Cs2BiSbO4 (P1)

This crystal was built from Cs2BiSbO4 (C2; itself made from CsBiO2 by substitution) by rearranging the Sb and Bi atoms into a pattern of space group P1.

We optimised the atoms and lattice with plane-wave PBEsol in VASP. We then ran the hybrid HSE06@PBE (GPAW) on the result.

Computing times, on virtual CPUs of a shared server
Method | k-points | One run
PBEsol (VASP) | 3×3×3 | not given
HSE06@PBE (GPAW) | 2×2×2 | 9.8 min on 8 CPUs
One run is the wall time to compute the 24-atom cell from scratch, at fixed geometry with those k-points, plus any analysis of its bands, orbitals and charges, which differs between methods.

Spin-orbit coupling is left out of the properties listed below, though the crystal holds Bi.

The crystal is triclinic (P1). Its primitive cell in fractional coordinates:
a, b, c = 7.012, 9.526, 9.92 Å; α, β, γ = 61.26°, 79.38°, 89.95°
O 0.4399 0.2147 0.4713
O 0.7753 0.5471 0.8049
O 0.0968 0.8803 0.1576
O 0.5688 0.6959 0.5208
O 0.8911 0.0274 0.8555
O 0.2272 0.3517 0.1901
O 0.2752 0.1475 0.8145
O 0.5997 0.4683 0.1497
O 0.9311 0.8091 0.482
O 0.7241 0.9558 0.1976
O 0.0696 0.2904 0.5117
O 0.4012 0.6242 0.844
Sb 0.3331 0.4126 0.3298
Sb 0.6684 0.7478 0.6681
Sb 0.8318 0.756 0.3347
Bi 0.9976 0.094 0.0016
Bi 0.5001 0.4084 0.9966
Bi 0.1691 0.0779 0.6693
Cs 0.4989 0.8505 0.0067
Cs 0.831 0.1815 0.3411
Cs 0.1708 0.5258 0.6522
Cs 0.3315 0.9751 0.3403
Cs 0.6707 0.3185 0.6522
Cs 0.9969 0.6396 0.0079

At 0 K, the machine-learned potential MACE-MPA-0+D3(BJ) finds no imaginary vibration in a supercell of 48 atoms.

Property | Method and value
Band gap (eV) | PBEsol gives 2.17, HSE06@PBE gives 3.23
Formation energy (eV/atom) | PBEsol gives −1.493
Volume per atom (Å³) | PBEsol gives 23.67

In PBEsol the gap is nearly direct in this ordered cell; the valence edge is mainly O p.